Orthorhombic TiRuCu from first principles

TiRuCu was derived from TiCoCu (Cmcm) by replacing Co by Rh, then replacing Rh by Ru.

How was it computed?
Structure relaxed by PBEsol in the program VASP. Relaxed separately: r2SCAN (VASP).

Computing times, on virtual CPUs of a shared Intel Xeon server
Method | k-points | One run
PBEsol (VASP) | 11×9×11 | 3.5 min on 2 CPUs
r2SCAN (VASP) | 11×9×11 | 2.1 min on 12 CPUs
MS-PBEl (VASP) | 11×9×11 | 10 min on 6 CPUs
RPA@r2SCAN (VASP) | n/a | 3.2 h on 16 CPUs
One run is the wall time to compute the 6-atom cell from scratch, at fixed geometry with those k-points, plus any analysis of its bands, orbitals and charges, which differs between methods. The RPA's time for a cell covers about twenty starts of its program, on the primitive cell and several k-meshes, which count as one run.

The density of states is a broadened average over interpolated bands, and can be 20% or more from the value at the Fermi level itself.

Where are the atoms?
The crystal is orthorhombic (Cmcm). Its primitive cell in extended XYZ format, in Å:
6
Lattice="3.1173 0 0 0 0 4.0045 1.5586 -6.394 0" pbc="T T T"
Ti 1.559 -5.251 3.003
Ti 3.117 -1.143 1.001
Ru 1.559 -1.055 3.003
Ru 3.117 -5.339 1.001
Cu 3.117 -3.175 3.003
Cu 1.559 -3.219 1.001

What does the calculation predict?
Formation energy (eV/atom): PBEsol gives −0.347, r2SCAN gives −0.393
Volume per atom (Å³): PBEsol gives 13.30, r2SCAN gives 13.58
Density of states at E_F (states/eV per atom): PBEsol gives 0.58, r2SCAN gives 0.57

It has no band gap in PBEsol, and the states at the Fermi level are mainly Ru d and Ti d. The machine-learned potential SevenNet-0 has no result, as it relaxes the parent to another structure.

What is known of its stability?
The RPA's numerical error is about 5 meV per atom in a crystal with a clear gap and 15 in one without, or at times three times that, so it doesn't resolve smaller differences. In RPA@r2SCAN (VASP), at the PBEsol geometry and so with some strain energy, this crystal's formation energy from the elements is −0.333 eV/atom.